Relaxed structures: SrCa5Se6

In SrCa5Se6, one Se atom in 18 (site 1 of 2) was replaced by Cl or As. All runs used one cell of 36 atoms, in which the atoms and the lattice relaxed.

SrCa5Se6 (C2/m), relaxed in r2SCAN+rVV10:
{"group": "C2/m", "cell": {"a": 7.309, "b": 12.658, "c": 7.307, "beta": 109.49}, "sites": [["Ca", "2d", 0, 0.5, 0.5], ["Ca", "4g", 0, 0.333, 0], ["Ca", "4h", 0, 0.1658, 0.5], ["Se", "4i", 0.244, 0.5, 0.2548], ["Se", "8j", 0.2447, 0.3295, 0.7458], ["Sr", "2a", 0, 0, 0]]}

Cl substituting for Se (site 1 of 2) in SrCa5Se6 (C2/m), 1 in 18, relaxed in r2SCAN:
36
Lattice="-1.2256 -6.3456 -6.9058 -1.2256 6.3456 -6.9058 9.7537 0 -6.8943" pbc="T T T"
Se 4.831 0 -18.923
Se 7.28 -4.148 -15.553
Se 0.04 0 -15.565
Cl 7.356 0 -15.566
Se 7.28 4.148 -15.553
Sr 4.835 0 -13.806
Se 2.457 -4.174 -12.051
Se 6.124 -2.136 -12.086
Se 2.383 0 -12.055
Se 6.124 2.136 -12.086
Se 2.457 4.174 -12.051
Se -1.207 -2.129 -12.012
Se -1.207 2.129 -12.012
Ca 7.264 -4.178 -10.4
Ca 3.648 -2.1 -10.353
Ca 0.048 0 -10.376
Ca 3.648 2.1 -10.353
Ca 7.264 4.178 -10.4
Ca 7.311 0 -10.346
Se 4.864 -4.187 -8.667
Se 4.932 0 -8.662
Se 4.864 4.187 -8.667
Se 1.155 -2.148 -8.648
Se 1.155 2.148 -8.648
Ca 2.438 -4.228 -6.904
Ca 6.087 -2.116 -6.901
Sr 2.443 0 -6.895
Sr 9.749 0 -6.903
Ca 6.087 2.116 -6.901
Ca 2.438 4.228 -6.904
Ca -1.18 -2.191 -6.843
Ca -1.18 2.191 -6.843
Se -0.08 0 -5.17
Ca 4.869 0 -3.453
Ca 1.224 -2.102 -3.447
Ca 1.224 2.102 -3.447

Cl substituting for Se (site 1 of 2) in SrCa5Se6 (C2/m), 1 in 18, relaxed in PBEsol:
36
Lattice="-1.2106 -6.2718 -6.8257 -1.2106 6.2718 -6.8257 9.6407 0 -6.8154" pbc="T T T"
Se 4.775 0 -18.708
Se 7.197 -4.101 -15.375
Se 0.042 0 -15.384
Cl 7.273 0 -15.384
Se 7.197 4.101 -15.375
Sr 4.783 0 -13.649
Se 2.43 -4.126 -11.91
Se -1.191 -2.105 -11.874
Se 6.053 -2.112 -11.942
Se 2.356 0 -11.918
Se -1.191 2.105 -11.874
Se 6.053 2.112 -11.942
Se 2.43 4.126 -11.91
Ca 7.184 -4.138 -10.276
Ca 0.043 0 -10.252
Ca 7.184 4.138 -10.276
Ca 3.606 -2.071 -10.234
Ca 7.227 0 -10.226
Ca 3.606 2.071 -10.234
Se 4.806 -4.138 -8.567
Se 1.144 -2.124 -8.55
Se 4.875 0 -8.559
Se 1.144 2.124 -8.55
Se 4.806 4.138 -8.567
Ca 2.41 -4.178 -6.824
Ca -1.17 -2.161 -6.769
Ca 6.016 -2.093 -6.821
Sr 2.415 0 -6.816
Sr 9.637 0 -6.824
Ca 6.016 2.093 -6.821
Ca -1.17 2.161 -6.769
Ca 2.41 4.178 -6.824
Se -0.079 0 -5.112
Ca 1.21 -2.074 -3.408
Ca 4.813 0 -3.413
Ca 1.21 2.074 -3.408

Cl substituting for Se (site 1 of 2) in SrCa5Se6 (C2/m), 1 in 18, relaxed in r2SCAN+rVV10:
36
Lattice="-1.2194 -6.3148 -6.8728 -1.2194 6.3148 -6.8728 9.7076 0 -6.8619" pbc="T T T"
Se 4.808 0 -18.834
Se 7.246 -4.128 -15.48
Se 0.041 0 -15.491
Cl 7.323 0 -15.491
Se 7.246 4.128 -15.48
Sr 4.816 0 -13.742
Se 2.446 -4.154 -11.993
Se -1.201 -2.119 -11.955
Se 6.095 -2.126 -12.026
Se 2.372 0 -11.998
Se -1.201 2.119 -11.955
Se 6.095 2.126 -12.026
Se 2.446 4.154 -11.993
Ca 7.233 -4.164 -10.348
Ca 3.631 -2.087 -10.303
Ca 0.044 0 -10.324
Ca 7.277 0 -10.296
Ca 3.631 2.087 -10.303
Ca 7.233 4.164 -10.348
Se 4.84 -4.167 -8.626
Se 1.15 -2.138 -8.608
Se 4.909 0 -8.619
Se 1.15 2.138 -8.608
Se 4.84 4.167 -8.626
Ca 2.426 -4.207 -6.872
Ca 6.058 -2.106 -6.867
Sr 2.432 0 -6.863
Sr 9.703 0 -6.872
Ca 6.058 2.106 -6.867
Ca 2.426 4.207 -6.872
Ca -1.178 -2.176 -6.814
Ca -1.178 2.176 -6.814
Se -0.08 0 -5.147
Ca 1.218 -2.089 -3.431
Ca 4.846 0 -3.437
Ca 1.218 2.089 -3.431

As substituting for Se (site 1 of 2) in SrCa5Se6 (C2/m), 1 in 18, spin-polarized, relaxed in r2SCAN:
36
Lattice="-1.2372 -6.3741 -6.8901 -1.2372 6.3741 -6.8901 9.8319 0 -6.8759" pbc="T T T"
Sr 7.35 0 -20.636
Se 0.036 0 -15.521
As 7.409 0 -15.526
Sr 4.867 0 -13.796
Se 6.168 -2.157 -12.05
Se 6.168 2.157 -12.05
Se 2.474 -4.2 -12.025
Se -1.213 -2.153 -11.991
Se 2.4 0 -12.022
Se -1.213 2.153 -11.991
Se 2.474 4.2 -12.025
Ca 7.336 -4.234 -10.31
Ca 3.687 -2.118 -10.335
Ca 0.057 0 -10.312
Ca 7.375 0 -10.335
Ca 3.687 2.118 -10.335
Ca 7.336 4.234 -10.31
Se 4.965 0 -8.651
Se 4.858 -4.189 -8.632
Se 1.215 -2.186 -8.636
Se 8.57 -2.148 -8.628
Se 8.57 2.148 -8.628
Se 1.215 2.186 -8.636
Se 4.858 4.189 -8.632
Ca 2.448 -4.244 -6.88
Ca -1.211 -2.153 -6.904
Ca 6.143 -2.122 -6.887
Sr 2.458 0 -6.884
Ca 6.143 2.122 -6.887
Ca -1.211 2.153 -6.904
Ca 2.448 4.244 -6.88
Se -0.053 0 -5.135
Se 7.301 0 -5.124
Ca 1.223 -2.109 -3.436
Ca 4.906 0 -3.44
Ca 1.223 2.109 -3.436

As substituting for Se (site 1 of 2) in SrCa5Se6 (C2/m), 1 in 18, spin-polarized, relaxed in PBEsol:
36
Lattice="-1.2135 -6.2863 -6.8427 -1.2135 6.2863 -6.8427 9.6884 0 -6.8368" pbc="T T T"
Sr 7.258 0 -20.516
Ca 6.044 -2.079 -17.102
Ca 6.044 2.079 -17.102
Se 7.235 -4.147 -15.421
Se 0.051 0 -15.421
As 7.32 0 -15.424
Se 7.235 4.147 -15.421
Sr 4.835 0 -13.683
Se 2.447 -4.142 -11.943
Se 6.08 -2.145 -11.94
Se 2.365 0 -11.941
Se 6.08 2.145 -11.94
Se 2.447 4.142 -11.943
Ca 3.634 -2.085 -10.262
Ca 0.008 0 -10.262
Ca 7.267 0 -10.262
Ca 3.634 2.085 -10.262
Se 4.803 -4.141 -8.578
Se 1.191 -2.147 -8.583
Se 4.896 0 -8.587
Se 1.191 2.147 -8.583
Se 4.803 4.141 -8.578
Ca 2.419 -4.184 -6.841
Ca -1.207 -2.096 -6.842
Ca 6.054 -2.101 -6.845
Sr 2.42 0 -6.839
Ca -1.207 2.096 -6.842
Ca 6.054 2.101 -6.845
Ca 2.419 4.184 -6.841
Se 0.028 -4.139 -5.102
Se -0.047 0 -5.086
Se 7.198 0 -5.109
Se 0.028 4.139 -5.102
Ca 1.21 -2.082 -3.414
Ca 4.842 0 -3.42
Ca 1.21 2.082 -3.414

As substituting for Se (site 1 of 2) in SrCa5Se6 (C2/m), 1 in 18, spin-polarized, relaxed in r2SCAN+rVV10:
36
Lattice="-1.2325 -6.3489 -6.8588 -1.2325 6.3489 -6.8588 9.7849 0 -6.843" pbc="T T T"
Sr 7.313 0 -20.542
As 7.374 0 -15.457
Se 0.034 0 -15.449
Sr 4.844 0 -13.734
Se 2.461 -4.183 -11.967
Se 6.136 -2.148 -11.995
Se 2.386 0 -11.965
Se 6.136 2.148 -11.995
Se 2.461 4.183 -11.967
Se -1.209 -2.143 -11.936
Se -1.209 2.143 -11.936
Ca 7.3 -4.216 -10.263
Ca 3.668 -2.107 -10.287
Ca 0.047 0 -10.257
Ca 7.339 0 -10.288
Ca 3.668 2.107 -10.287
Ca 7.3 4.216 -10.263
Se 4.834 -4.173 -8.592
Se 1.209 -2.178 -8.596
Se 8.528 -2.137 -8.59
Se 4.941 0 -8.61
Se 8.528 2.137 -8.59
Se 1.209 2.178 -8.596
Se 4.834 4.173 -8.592
Ca -1.208 -2.149 -6.874
Ca 6.113 -2.114 -6.854
Sr 2.448 0 -6.852
Ca -1.208 2.149 -6.874
Ca 6.113 2.114 -6.854
Ca 2.435 -4.228 -6.846
Ca 2.435 4.228 -6.846
Se -0.055 0 -5.118
Se 7.27 0 -5.097
Ca 1.217 -2.098 -3.421
Ca 4.883 0 -3.422
Ca 1.217 2.098 -3.421

As substituting for Se (site 1 of 2) in SrCa5Se6 (C2/m), 1 in 18, spin-polarized, relaxed in HSE06:
36
Lattice="-1.2383 -6.3829 -6.8944 -1.2383 6.3829 -6.8944 9.8453 0 -6.8811" pbc="T T T"
Sr 7.362 0 -20.648
Se 0.034 0 -15.53
As 7.418 0 -15.538
Sr 4.866 0 -13.806
Se 6.177 -2.157 -12.063
Se 6.177 2.157 -12.063
Se 2.477 -4.208 -12.033
Se -1.215 -2.152 -11.996
Se 2.406 0 -12.031
Se -1.215 2.152 -11.996
Se 2.477 4.208 -12.033
Ca 7.341 -4.232 -10.316
Ca 3.693 -2.122 -10.343
Ca 0.067 0 -10.316
Ca 7.385 0 -10.345
Ca 3.693 2.122 -10.343
Ca 7.341 4.232 -10.316
Se 4.972 0 -8.657
Se 4.864 -4.195 -8.636
Se 1.221 -2.189 -8.64
Se 8.583 -2.147 -8.633
Se 8.583 2.147 -8.633
Se 1.221 2.189 -8.64
Se 4.864 4.195 -8.636
Ca 2.45 -4.25 -6.883
Ca -1.208 -2.163 -6.91
Ca 6.151 -2.125 -6.891
Sr 2.464 0 -6.889
Ca 6.151 2.125 -6.891
Ca -1.208 2.163 -6.91
Ca 2.45 4.25 -6.883
Se -0.052 0 -5.145
Se 7.315 0 -5.124
Ca 1.225 -2.112 -3.439
Ca 4.912 0 -3.442
Ca 1.225 2.112 -3.439
